Relaxed structures: Hg3Zn4S7

One point defect at a time was put into Hg3Zn4S7: S vacancy (site 3 of 4); Hg-on-Zn antisite (site 2 of 2); Hg vacancy (site 1 of 2). The perfect cell has 28 atoms. Its lattice was held, and the atoms relaxed.

A neutral S vacancy (site 3 of 4) in Hg3Zn4S7 (I-4m2), 28-atom cell, relaxed in r2SCAN:
27
Lattice="-3.9394 3.9394 0 -3.9394 -3.9394 0 1.9697 1.9697 19.9543" pbc="T T T"
S -3.906 -2.001 1.595
S -3.906 1.994 1.597
Zn -5.868 1.967 2.878
Zn -1.926 1.966 2.877
S -5.837 -0.003 4.201
S -1.911 -0.002 4.202
Hg -3.883 0.012 5.834
Hg -3.882 3.932 5.816
S -3.769 -1.972 7.489
S -3.783 1.975 7.504
Zn -5.75 1.972 8.791
Zn -1.788 1.971 8.76
S -5.7 -0.016 10.118
S -1.758 0.02 10.119
Zn -3.713 0.207 11.386
Zn -3.711 3.755 11.402
S -3.957 1.972 12.776
Hg -3.08 -1.975 13.17
Hg -2.222 1.963 14.786
S -2.061 -0.286 15.617
S -2.06 4.211 15.62
Zn -4.021 -0.011 16.929
Zn -0.082 -0.005 16.927
S -3.961 1.963 18.259
S -0.11 1.962 18.258
Hg 1.896 1.965 19.819
Hg -2.046 1.968 19.94

A neutral S vacancy (site 3 of 4) in Hg3Zn4S7 (I-4m2), 28-atom cell, relaxed in PBEsol:
27
Lattice="-3.9172 3.9172 0 -3.9172 -3.9172 0 1.9586 1.9586 19.7462" pbc="T T T"
S -3.89 -1.99 1.56
S -3.89 1.981 1.561
Zn -5.841 1.955 2.846
Zn -1.923 1.956 2.844
S -5.803 -0.003 4.161
S -1.898 -0.002 4.161
Hg -3.851 0.006 5.782
Hg -3.851 3.916 5.766
S -3.758 -1.96 7.422
S -3.775 1.964 7.426
Zn -5.722 1.962 8.724
Zn -1.797 1.961 8.687
S -5.672 -0.017 10.038
S -1.752 0.023 10.04
Zn -3.695 0.165 11.312
Zn -3.693 3.78 11.331
S -3.98 1.963 12.662
Hg -3.004 -1.963 13.1
Hg -2.211 1.951 14.563
S -2.049 -0.292 15.414
S -2.047 4.193 15.418
Zn -3.993 -0.006 16.726
Zn -0.076 -0.012 16.724
S -0.102 1.95 18.043
S -3.935 1.951 18.052
Hg 1.894 1.953 19.602
Hg -2.017 1.955 19.714

A neutral Hg-on-Zn antisite (site 2 of 2) in Hg3Zn4S7 (I-4m2), 28-atom cell, relaxed in r2SCAN:
28
Lattice="-3.9394 3.9394 0 -3.9394 -3.9394 0 1.9697 1.9697 19.9543" pbc="T T T"
Hg -3.939 0 0.008
Hg 0 0 0.035
S -3.94 -1.961 1.62
S -3.939 1.961 1.62
Zn -1.97 -1.97 2.875
Zn -1.97 1.97 2.876
S -5.939 0 4.131
S -1.94 0 4.131
Hg -3.939 0 5.669
Hg 0 0 5.79
S -3.939 -1.929 7.327
S -3.939 1.929 7.327
Zn -1.97 -1.97 8.582
Zn -1.97 1.97 8.582
S -1.847 0 9.843
S -2.092 3.939 9.843
Hg -3.939 0 11.275
Zn 0 0 11.257
S 0.002 1.835 12.675
S -3.941 2.105 12.675
Hg -1.97 -1.97 14.27
Hg -1.97 1.97 14.263
S -1.979 0.002 15.866
S -1.96 3.937 15.866
Zn -3.939 0 17.132
Zn 0 0 17.112
S -3.946 1.974 18.377
S 0.007 1.965 18.377

A neutral Hg-on-Zn antisite (site 2 of 2) in Hg3Zn4S7 (I-4m2), 28-atom cell, relaxed in PBEsol:
28
Lattice="-3.9172 3.9172 0 -3.9172 -3.9172 0 1.9586 1.9586 19.7462" pbc="T T T"
Hg -3.917 0 0.009
Hg 0 0 0.033
S -3.918 -1.95 1.598
S -3.917 1.95 1.598
Zn -1.959 -1.959 2.844
Zn -1.959 1.959 2.845
S -5.904 0 4.092
S -1.931 0 4.092
Hg -3.917 0 5.613
Hg 0 0 5.723
S -3.917 -1.921 7.244
S -3.917 1.921 7.244
Zn -1.959 -1.959 8.491
Zn -1.959 1.959 8.49
S -1.839 0 9.743
S -2.078 3.917 9.743
Zn 0 0 11.146
Hg -3.917 0 11.156
S 0.002 1.831 12.548
S -3.919 2.087 12.548
Hg -1.959 -1.959 14.122
Hg -1.959 1.959 14.116
S -1.968 0.002 15.697
S -1.949 3.915 15.697
Zn 0 0 16.933
Zn -3.917 0 16.954
S -3.923 1.963 18.19
S 0.006 1.954 18.19

A neutral Hg vacancy (site 1 of 2) in Hg3Zn4S7 (I-4m2), 28-atom cell, spin-polarized, relaxed in r2SCAN:
{"group": "C222", "cell": {"a": 5.571, "b": 39.909, "c": 5.571}, "sites": [["Hg", "2c", 0, 0.5, 0.5], ["Hg", "4g", 0, 0.1435, 0], ["Hg", "4h", 0, 0.3564, 0.5], ["S", "4k", 0.25, 0.25, 0.25], ["S", "8l", 0.2427, 0.0388, 0.7573], ["S", "8l", 0.2498, 0.3968, 0.2502], ["S", "8l", 0.2499, 0.1849, 0.7501], ["Zn", "4g", 0, 0.2828, 0], ["Zn", "4g", 0, 0.4303, 0], ["Zn", "4h", 0, 0.0697, 0.5], ["Zn", "4h", 0, 0.2172, 0.5]]}

A neutral Hg vacancy (site 1 of 2) in Hg3Zn4S7 (I-4m2), 28-atom cell, spin-polarized, relaxed in PBEsol (doubtful):
{"group": "C222", "cell": {"a": 5.54, "b": 39.492, "c": 5.54}, "sites": [["Hg", "2c", 0, 0.5, 0.5], ["Hg", "4g", 0, 0.1423, 0], ["Hg", "4h", 0, 0.357, 0.5], ["S", "4k", 0.25, 0.25, 0.2502], ["S", "8l", 0.2364, 0.0372, 0.7636], ["S", "8l", 0.2487, 0.3976, 0.2513], ["S", "8l", 0.2492, 0.1842, 0.7508], ["Zn", "4g", 0, 0.2832, 0], ["Zn", "4g", 0, 0.4318, 0], ["Zn", "4h", 0, 0.0682, 0.5], ["Zn", "4h", 0, 0.2168, 0.5]]}
